Computed properties of K3NaAg2SbBi (Pm)

This crystal was built from Na4Ag2SbBi (Amm2) by replacing 75% of the Na by K in an ordered pattern.

How was it computed?
We optimised the atoms and lattice with plane-wave PBEsol in VASP, keeping the symmetry. For comparison we relaxed it with the hybrid HSE06 (VASP) and the machine-learned potential SevenNet-l3i5.

Computing times, on virtual CPUs of a shared Intel Xeon server
Method | k-points | One run
PBEsol (VASP) | 5×5×5 | not given
r2SCAN (GPAW) | 5×5×5 | 3.7 min on 8 CPUs
HSEsol (VASP) | 3×3×3 | not given
HSE06 (VASP) | 3×3×3 | not given
SevenNet-l3i5 | n/a | under 1 s on 1 CPU
One run is the wall time to compute the 8-atom cell from scratch, at fixed geometry with those k-points, plus any analysis of its bands, orbitals and charges, which differs between methods. Semilocal runs correct the energies, forces and stresses of HSE06 (VASP) for a coarse k-mesh, and a single run's time leaves them out.

Spin-orbit coupling is left out of the properties listed below, though the crystal holds Bi and Sb. The HSE06 k-mesh is coarse, which can put its gap about 0.05 eV off.

Where are the atoms?
data_K3NaAg2SbBi
_symmetry_space_group_name_H-M 'Pm'
_symmetry_Int_Tables_number 6
_cell_length_a 6.395
_cell_length_b 6.062
_cell_length_c 6.793
_cell_angle_alpha 90
_cell_angle_beta 102.88
_cell_angle_gamma 90
loop_
_atom_site_label
_atom_site_fract_x
_atom_site_fract_y
_atom_site_fract_z
K1 0.1917 0 0.8283
Na1 0.8303 0 0.1492
K2 0.483 0.5 0.1433
K3 0.107 0.5 0.4784
Ag1 0.6598 0.2527 0.6734
Sb1 0.9303 0.5 0.9436
Bi1 0.4048 0 0.3772

What does the calculation predict?
Property | PBEsol | HSE06 | SevenNet-l3i5
Band gap (eV) | 0.83 | 1.27 | n/a
Formation energy (eV/atom) | −0.320 | −0.409 | −0.373
Volume per atom (Å³) | 32.09 | 33.75 | 34.41
Bulk modulus (GPa) | 19 | n/a | 14
Harmonic-mean electron mass (m_e) | 0.234 | n/a | n/a

In PBEsol the gap is indirect; the valence edge is mainly Sb p and Bi p.

What is known of its stability?
At 0 K, PBEsol finds no imaginary vibration at the zone centre. Its PBEsol energy of mixing from Na4Ag2SbBi and K4Ag2SbBi in the Amm2 structure is +11 meV/atom.